Computed properties of In2GaAsPSb (Pm)

This crystal was built from In2GaP2Sb (P3m1; itself made from InP by substitution) by making a 1 + 1 superlattice of P and As (11-20) planes (on the ordered crystal's own axes).

Method
PBEsol: plane-wave DFT (VASP), gave the structure
PET-OMat-S: machine-learned potential, relaxed for itself

Computing times, on virtual CPUs of a shared server
Method | k-points | One run
PBEsol (VASP) | 6×4×3 | not given
r2SCAN (GPAW) | 6×4×3 | 19 min on 8 CPUs
PET-OMat-S | n/a | under 1 s on 1 CPU
One run is the wall time to compute the 12-atom cell from scratch, at fixed geometry with those k-points, plus any analysis of its bands, orbitals and charges, which differs between methods.

The formation energy's elemental references include orthorhombic P.

Properties
Property | PBEsol | PET-OMat-S
Formation energy (eV/atom) | −0.120 | −0.150
Volume per atom (Å³) | 27.41 | 28.76
Bulk modulus (GPa) | n/a | 47

It has no band gap in PBEsol.

Stability
At 0 K, PET-OMat-S finds no imaginary vibration in a supercell of 24 atoms.

Structure
The crystal is monoclinic (Pm). Its primitive cell in extended XYZ format, in Å:
12
Lattice="0 0 -4.256 -0.0047 -7.3564 0 -10.5064 -0.0067 0" pbc="T T T"
As -4.145 -4.915 0
As -1.089 -2.438 0
P -4.175 -1.217 -2.128
P -1.082 -6.148 -2.128
Ga -3.534 -2.398 0
Ga -3.462 -6.185 -2.128
In -0.232 -7.309 0
In -0.245 -3.727 -2.128
In -6.755 -4.917 0
In -6.719 -1.223 -2.128
Sb -7.932 -0.014 0
Sb -7.937 -3.679 -2.128

Ga has 2 As at 2.45 to 2.59 and 2 P at 2.38 to 2.52 Å.